Relaxed structures: Sb4O5Cl2

In Sb4O5Cl2, one Cl atom in 8 was replaced by Se or Te. All runs used one cell of 44 atoms, in which the atoms and the lattice relaxed.

Sb4O5Cl2 (P21/c), relaxed in r2SCAN:
{"group": "P2_1/c", "cell": {"a": 6.349, "b": 5.164, "c": 13.535, "beta": 98.03}, "sites": [["Cl", "4e", 0.4823, 0.7087, 0.3851], ["O", "2a", 0, 0, 0], ["O", "4e", 0.0703, 0.5067, 0.9191], ["O", "4e", 0.0706, 0.6684, 0.7103], ["Sb", "4e", 0.1834, 0.7228, 0.052], ["Sb", "4e", 0.2035, 0.1067, 0.2993]]}

Sb4O5Cl2 (P21/c), relaxed in PBEsol:
{"group": "P2_1/c", "cell": {"a": 6.154, "b": 5.143, "c": 13.59, "beta": 96.69}, "sites": [["Cl", "4e", 0.4953, 0.7074, 0.3833], ["O", "2a", 0, 0, 0], ["O", "4e", 0.0716, 0.509, 0.9183], ["O", "4e", 0.0777, 0.672, 0.7095], ["Sb", "4e", 0.1908, 0.7229, 0.0506], ["Sb", "4e", 0.2092, 0.1085, 0.2979]]}

Se substituting for Cl in Sb4O5Cl2 (P21/c), 1 in 8, spin-polarized, relaxed in r2SCAN:
44
Lattice="-6.43 5.1454 0.066 -6.393 -5.1009 0.0356 4.5505 0.024 13.277" pbc="T T T"
Sb -5.309 -1.421 0.757
Sb -5.355 3.701 0.773
O -6.904 -2.693 1.2
O -6.933 2.425 1.214
Cl -9.823 1.137 1.63
Cl -3.354 1.155 1.552
Sb -1.71 -1.948 2.607
Sb -8.042 -1.977 2.706
O -6.28 -0.869 2.882
O -6.379 4.32 2.86
O -1.066 1.685 3.911
Sb -5.665 -4.536 4.034
Sb -5.641 0.623 4.027
O -7.543 1.823 3.963
Cl -4.001 3.718 5.098
Se -3.684 -1.031 5.216
O -0.338 -0.054 5.588
O -6.812 0.019 5.577
Sb -8.409 1.313 5.903
Sb -1.976 1.141 5.959
O -7.185 -2.582 6.668
O -7.185 2.522 6.776
Sb 0.156 -1.1 7.414
Sb -6.355 -1.021 7.416
O -8.057 0.053 7.744
O -1.527 0.066 7.744
Cl -4.105 1.598 8.179
Cl -4.224 -3.525 8.259
Sb -2.639 -0.505 9.334
Sb -2.689 4.632 9.345
O -0.896 -1.659 9.458
O -7.353 -1.649 9.498
O -1.914 -4.221 10.522
O -1.939 0.878 10.559
Sb -0.197 2.047 10.623
Sb -6.599 2.056 10.684
Cl 1.36 -1.007 11.743
Cl -5.05 -0.975 11.761
O -1.164 -2.596 12.295
O -1.195 2.532 12.309
Sb -2.893 -3.684 12.622
Sb -2.907 1.433 12.651
O -2.032 -0.135 13.316
O -2.06 4.988 13.298

Se substituting for Cl in Sb4O5Cl2 (P21/c), 1 in 8, spin-polarized, relaxed in PBEsol:
44
Lattice="-6.2536 5.0484 -0.051 -6.2304 -5.0204 -0.0606 4.6528 0.0025 13.5105" pbc="T T T"
Sb -5.105 -1.382 0.639
Sb -5.145 3.64 0.652
O -6.648 -2.717 1.156
O -6.673 2.308 1.168
Cl -9.61 1.151 1.513
Cl -3.308 1.152 1.565
Sb -7.789 -1.904 2.627
Sb -1.631 -1.88 2.653
O -6.003 -0.834 2.768
O -6.082 4.232 2.774
O -7.329 1.757 3.886
Sb -5.423 -4.42 3.981
Sb -5.421 0.662 3.96
O -0.995 1.676 3.954
Cl -3.681 3.643 5.089
Se -3.495 -1.038 5.203
O -6.596 -0.061 5.472
O -0.259 -0.11 5.603
Sb -8.162 1.282 5.901
Sb -1.88 1.134 6.034
O -6.762 -2.64 6.661
O -6.764 2.373 6.712
Sb -6.002 -0.991 7.307
Sb 0.311 -1.078 7.443
O -7.774 0.004 7.676
O -1.425 0.006 7.787
Cl -3.898 1.615 8.209
Cl -3.976 -3.37 8.308
Sb -2.469 -0.542 9.442
Sb -2.502 4.512 9.43
O -6.987 -1.609 9.499
O -0.702 -1.639 9.545
O -1.741 -4.149 10.641
Sb -6.21 1.959 10.647
O -1.759 0.87 10.655
Sb 0.017 1.973 10.69
Cl -4.717 -0.897 11.773
Cl 1.526 -0.925 11.835
O -0.844 -2.657 12.458
O -0.87 2.384 12.468
Sb -2.64 -3.644 12.796
Sb -2.652 1.389 12.816
O -1.896 -0.275 13.423
O -1.916 4.762 13.419

Se substituting for Cl in Sb4O5Cl2 (P21/c), 1 in 8, spin-polarized, relaxed in HSE06:
44
Lattice="-6.3505 5.1627 -0.0515 -6.3356 -5.1442 -0.0987 4.7666 0.0551 13.7505" pbc="T T T"
O -0.127 -0.101 0.031
Sb -5.166 -1.468 0.478
Sb -5.247 3.686 0.528
O -6.853 -2.627 1.057
O -6.856 2.458 1.095
Cl -9.588 0.999 1.427
Cl -3.215 1.067 1.488
Sb -7.865 -1.993 2.695
Sb -1.629 -2.007 2.735
O -6.182 -0.895 2.901
O -6.306 4.27 2.904
O -7.371 1.751 3.941
Sb -5.523 0.589 3.997
O -0.935 1.687 3.951
Sb 0.739 0.55 4.06
Se -3.519 -1.056 5.287
Cl -3.91 3.667 5.25
O -6.598 0.026 5.628
O -0.202 0.022 5.758
Sb -8.185 1.3 5.99
Sb -1.922 1.112 6.27
O -6.968 2.563 6.777
O -0.791 2.575 6.823
Sb -6.145 -1.069 7.417
Sb 0.384 -1.085 7.42
O -7.79 0.068 7.82
O -1.346 0.012 7.926
Cl -3.874 1.615 8.239
Cl -4.086 -3.55 8.387
O -7.08 -1.621 9.627
Sb -2.346 -0.511 9.608
Sb -2.436 4.707 9.59
O -0.686 -1.639 9.777
O -1.691 -4.21 10.712
O -1.684 0.942 10.734
Sb -6.37 2.054 10.828
Sb -0.034 2.102 10.889
Cl -4.803 -0.911 12.081
Cl 1.577 -0.967 12.191
O -0.947 -2.6 12.601
O -1.015 2.622 12.595
Sb -2.697 -3.661 13.128
Sb -2.677 1.468 13.133
O -1.596 -0.033 13.633

Te substituting for Cl in Sb4O5Cl2 (P21/c), 1 in 8, spin-polarized, relaxed in r2SCAN:
44
Lattice="-6.5043 5.1833 0.0112 -6.4531 -5.125 -0.0557 4.7626 0.0673 13.3864" pbc="T T T"
O -6.384 -5.066 0.048
Sb -5.458 -1.415 0.686
Sb -5.522 3.688 0.746
O -7.149 -2.553 0.995
O -7.202 2.541 1.05
Cl -3.272 1.005 1.535
Cl -9.799 1.077 1.455
Sb -1.852 -2.108 2.649
Sb -8.246 -1.984 2.587
O -6.528 -0.786 2.684
O -0.196 -0.919 2.86
Sb -5.761 0.632 3.845
Sb 0.633 0.577 3.873
O -7.65 1.672 3.857
O -1.052 1.791 3.882
Te -3.871 -1.533 4.91
Cl -4.162 3.775 5.057
O -6.682 0.078 5.563
O -0.214 0.196 5.654
Sb -8.352 1.251 5.96
Sb -1.967 1.255 6.059
O -7.242 2.716 6.541
O -1.039 2.767 6.809
Sb -6.2 -1.056 7.345
Sb 0.287 -1.054 7.311
O -1.42 0.081 7.78
O -7.7 0.234 7.864
Cl -4.211 1.469 8.26
Cl -4.033 -3.615 8.364
Sb -8.823 -0.478 9.366
Sb -2.409 -0.507 9.424
O -0.696 -1.667 9.49
O -7.035 -1.598 9.487
O -1.702 -4.277 10.616
O -1.741 0.974 10.553
Sb -6.49 2.13 10.712
Sb 0.016 2.108 10.78
Cl 1.669 -1.077 11.822
Cl -4.86 -1.05 11.948
O -1.126 -2.435 12.253
O -1.185 2.766 12.288
Sb -2.755 -3.68 12.607
Sb -2.804 1.492 12.622
O -1.598 0.16 13.313

Te substituting for Cl in Sb4O5Cl2 (P21/c), 1 in 8, spin-polarized, relaxed in PBEsol:
44
Lattice="-6.3598 5.1155 -0.0854 -6.2769 -5.0157 -0.1079 4.7974 -0.007 13.5456" pbc="T T T"
Sb -5.208 -1.361 0.574
Sb -5.294 3.664 0.669
O -6.741 -2.69 1.084
O -6.829 2.329 1.115
Cl -9.704 1.199 1.316
Cl -3.323 1.106 1.538
Sb -7.913 -1.875 2.534
O -6.168 -0.736 2.622
Sb -1.703 -2.043 2.677
O -6.393 4.258 2.812
Sb -5.508 -4.352 3.837
Sb -5.52 0.707 3.842
O -7.479 1.609 3.798
O -0.992 1.81 3.972
Te -3.716 -1.489 4.968
Cl -3.828 3.838 5
O -6.507 0.022 5.5
O -0.062 0.279 5.747
Sb -8.129 1.27 5.947
Sb -1.9 1.23 6.087
O -6.853 2.688 6.347
O -1.123 2.767 6.979
Sb -5.948 -1.015 7.279
Sb 0.408 -1.024 7.383
O -1.349 0.034 7.812
O -7.397 0.341 7.872
Cl -4.108 1.397 8.192
Cl -3.913 -3.466 8.329
Sb -2.282 4.523 9.409
O -0.601 -1.697 9.524
O -6.772 -1.526 9.528
Sb -2.318 -0.548 9.484
O -1.621 0.934 10.623
Sb -6.202 1.995 10.611
O -1.644 -4.217 10.695
Sb 0.191 2.013 10.777
Cl 1.719 -1.015 11.757
Cl -4.64 -0.926 11.882
O -0.788 -2.634 12.423
O -0.812 2.446 12.494
Sb -2.552 -3.681 12.753
Sb -2.594 1.41 12.75
O -1.789 -0.238 13.331
O -1.844 4.827 13.446

Te substituting for Cl in Sb4O5Cl2 (P21/c), 1 in 8, spin-polarized, relaxed in HSE06:
44
Lattice="-6.4873 5.209 -0.124 -6.4381 -5.1511 -0.1799 5.0172 0.0527 13.8341" pbc="T T T"
O -6.409 -5.132 -0.107
Sb -5.386 3.722 0.445
Sb -5.399 -1.407 0.466
O -7.075 -2.559 0.895
O -7.084 2.568 0.971
Cl -9.646 1.027 1.318
Cl -3.225 1.018 1.489
Sb -8.091 -2.019 2.555
O -6.421 -0.831 2.666
Sb -1.671 -2.126 2.776
O -0.093 -0.941 3.013
Sb -5.656 0.552 3.842
O -7.485 1.656 3.828
O -0.924 1.751 3.898
Sb 0.698 0.566 3.988
Te -3.742 -1.573 4.982
Cl -4.061 3.729 5.205
O -6.586 0.019 5.565
O -0.118 0.172 5.781
Sb -8.203 1.256 5.977
Sb -1.897 1.203 6.342
O -7.043 2.676 6.558
O -0.873 2.693 7.012
Sb 0.477 -1.064 7.334
Sb -6.105 -1.075 7.371
O -1.3 -0.004 7.922
O -7.603 0.196 7.865
Cl -3.971 1.536 8.324
Cl -3.843 -3.582 8.455
Sb -8.66 -0.394 9.467
O -6.922 -1.56 9.581
Sb -2.196 -0.498 9.652
O -0.542 -1.632 9.798
O -1.519 1.011 10.698
O -1.498 -4.234 10.819
Sb -6.31 2.169 10.809
Sb 0.129 2.136 10.944
Cl 1.831 -1.029 12.203
Cl -4.739 -0.928 12.156
O -0.854 -2.503 12.587
O -0.934 2.721 12.585
Sb -2.511 -3.689 13.025
Sb -2.606 1.531 13.116
O -1.428 0.097 13.617
